Relaxed structures: Ti2MoRh9

One point defect at a time was put into Ti2MoRh9: Ti vacancy; Rh vacancy (site 3 of 4). The perfect cell has 48 atoms. Its lattice was held, and the atoms relaxed.

Ti2MoRh9 (P4/mmm), relaxed in r2SCAN:
{"group": "P4/mmm", "cell": {"a": 3.822, "c": 11.48}, "sites": [["Mo", "1a", 0, 0, 0], ["Rh", "1c", 0.5, 0.5, 0], ["Rh", "2e", 0, 0.5, 0.5], ["Rh", "2h", 0.5, 0.5, 0.3323], ["Rh", "4i", 0, 0.5, 0.164], ["Ti", "2g", 0, 0, 0.3378]]}

Ti2MoRh9 (P4/mmm), relaxed in PBEsol:
{"group": "P4/mmm", "cell": {"a": 3.801, "c": 11.419}, "sites": [["Mo", "1a", 0, 0, 0], ["Rh", "1c", 0.5, 0.5, 0], ["Rh", "2e", 0, 0.5, 0.5], ["Rh", "2h", 0.5, 0.5, 0.3324], ["Rh", "4i", 0, 0.5, 0.1641], ["Ti", "2g", 0, 0, 0.3376]]}

A neutral Ti vacancy in Ti2MoRh9 (P4/mmm), 48-atom cell, relaxed in r2SCAN:
{"group": "I4mm", "cell": {"a": 7.644, "c": 22.96}, "sites": [["Mo", "2a", 0, 0, 0.0007], ["Mo", "2a", 0, 0, 0.4993], ["Mo", "4b", 0, 0.5, 0.0023], ["Rh", "8c", 0.2485, 0.2485, 0.1663], ["Rh", "8c", 0.2498, 0.2498, 0.5], ["Rh", "8c", 0.2499, 0.2499, 0.3339], ["Rh", "8d", 0, 0.2483, 0.2493], ["Rh", "8d", 0, 0.2494, 0.5823], ["Rh", "8d", 0, 0.2495, 0.7498], ["Rh", "8d", 0, 0.2497, 0.9177], ["Rh", "8d", 0, 0.2501, 0.0825], ["Rh", "8d", 0, 0.2501, 0.4182], ["Ti", "2a", 0, 0, 0.3314], ["Ti", "2a", 0, 0, 0.6687], ["Ti", "2a", 0, 0, 0.8324], ["Ti", "4b", 0, 0.5, 0.1686], ["Ti", "4b", 0, 0.5, 0.3287]]}

A neutral Ti vacancy in Ti2MoRh9 (P4/mmm), 48-atom cell, relaxed in PBEsol:
{"group": "I4mm", "cell": {"a": 7.603, "c": 22.837}, "sites": [["Mo", "2a", 0, 0, 0.0007], ["Mo", "2a", 0, 0, 0.4994], ["Mo", "4b", 0, 0.5, 0.0021], ["Rh", "8c", 0.248, 0.248, 0.1664], ["Rh", "8c", 0.2498, 0.2498, 0.5], ["Rh", "8c", 0.2499, 0.2499, 0.3338], ["Rh", "8d", 0, 0.248, 0.2492], ["Rh", "8d", 0, 0.2495, 0.5825], ["Rh", "8d", 0, 0.2497, 0.7498], ["Rh", "8d", 0, 0.2497, 0.9176], ["Rh", "8d", 0, 0.2498, 0.0826], ["Rh", "8d", 0, 0.25, 0.4181], ["Ti", "2a", 0, 0, 0.3313], ["Ti", "2a", 0, 0, 0.6686], ["Ti", "2a", 0, 0, 0.8323], ["Ti", "4b", 0, 0.5, 0.1685], ["Ti", "4b", 0, 0.5, 0.329]]}

A neutral Rh vacancy (site 3 of 4) in Ti2MoRh9 (P4/mmm), 48-atom cell, relaxed in r2SCAN:
{"group": "I4mm", "cell": {"a": 7.644, "c": 22.96}, "sites": [["Mo", "8c", 0.2497, 0.2497, 0.7505], ["Rh", "2a", 0, 0, 0.0843], ["Rh", "2a", 0, 0, 0.2515], ["Rh", "2a", 0, 0, 0.5832], ["Rh", "2a", 0, 0, 0.7497], ["Rh", "2a", 0, 0, 0.9163], ["Rh", "4b", 0, 0.5, 0.0829], ["Rh", "4b", 0, 0.5, 0.2506], ["Rh", "4b", 0, 0.5, 0.4162], ["Rh", "8d", 0, 0.247, 0.4993], ["Rh", "8d", 0, 0.2493, 0.3324], ["Rh", "8d", 0, 0.2494, 0.9997], ["Rh", "8d", 0, 0.2495, 0.832], ["Rh", "8d", 0, 0.25, 0.1683], ["Rh", "8d", 0, 0.2503, 0.6677], ["Ti", "8c", 0.2473, 0.2473, 0.4188], ["Ti", "8c", 0.2492, 0.2492, 0.081]]}

A neutral Rh vacancy (site 3 of 4) in Ti2MoRh9 (P4/mmm), 48-atom cell, relaxed in PBEsol:
{"group": "I4mm", "cell": {"a": 7.603, "c": 22.837}, "sites": [["Mo", "8c", 0.2497, 0.2497, 0.7505], ["Rh", "2a", 0, 0, 0.0843], ["Rh", "2a", 0, 0, 0.2514], ["Rh", "2a", 0, 0, 0.5832], ["Rh", "2a", 0, 0, 0.7497], ["Rh", "2a", 0, 0, 0.9163], ["Rh", "4b", 0, 0.5, 0.083], ["Rh", "4b", 0, 0.5, 0.2506], ["Rh", "4b", 0, 0.5, 0.4163], ["Rh", "8d", 0, 0.2472, 0.4995], ["Rh", "8d", 0, 0.2494, 0.3325], ["Rh", "8d", 0, 0.2494, 0.9997], ["Rh", "8d", 0, 0.2496, 0.8322], ["Rh", "8d", 0, 0.25, 0.1681], ["Rh", "8d", 0, 0.2502, 0.6677], ["Ti", "8c", 0.2471, 0.2471, 0.4187], ["Ti", "8c", 0.2493, 0.2493, 0.0811]]}
